Crystal record: AgTiS2 (C2/m)

This crystal was derived from LiCrS2 (P-3m1) by replacing Li by Ag, then replacing Cr by Ti.

Method
VASP relaxed the cell in PBEsol, with PBE PAW potentials (S, Ti_sv, Ag), a 500 eV cutoff, Gaussian smearing of 0.1 eV. A copy was also relaxed with the machine-learned potential MACE-MPA-0.

Computing times, on virtual CPUs of a shared server
Method | k-points | One run
PBEsol (VASP) | 10×6×10 | 3.1 min on 6 CPUs
MACE-MPA-0 | n/a | under 1 s on 1 CPU
One run is the wall time to compute the 8-atom cell from scratch, at fixed geometry with those k-points, plus any analysis of its bands, orbitals and charges, which differs between methods.

The relaxed crystal lies within 0.1 Å of the higher symmetry R-3m. In a test of crystals so near a higher symmetry, about one in twenty had stopped over 1 meV per atom short of its minimum. The density of states is a broadened average over interpolated bands, and can be 20% or more from the value at the Fermi level itself. The formation energy's elemental references include the S8 molecule.

Structure
The crystal is monoclinic (C2/m). Its primitive cell in fractional coordinates:
a, b, c = 3.322, 5.753, 7.893 Å; α, β, γ = 82.95°, 102.15°, 90°
Ag 0.75 0.7481 0.5
Ag 0.25 0.2519 0.5
S 0.0951 0.3012 0.1901
S 0.9049 0.6988 0.8099
S 0.5951 0.8011 0.1901
S 0.4049 0.1989 0.8099
Ti 0 0 0
Ti 0.5 0.5 0

Properties
Property | PBEsol | MACE-MPA-0
Formation energy (eV/atom) | −0.961 | −0.909
Volume per atom (Å³) | 18.29 | 19.47
Bulk modulus (GPa) | n/a | 54
Density of states within 0.4 eV of E_F (states/eV per atom) | 0.39 | n/a

It has no band gap in PBEsol, and the states at the Fermi level are mainly Ti d.

Stability
At 0 K, MACE-MPA-0 finds it unstable, with imaginary vibration in a supercell of 64 atoms (down to 27i cm⁻¹).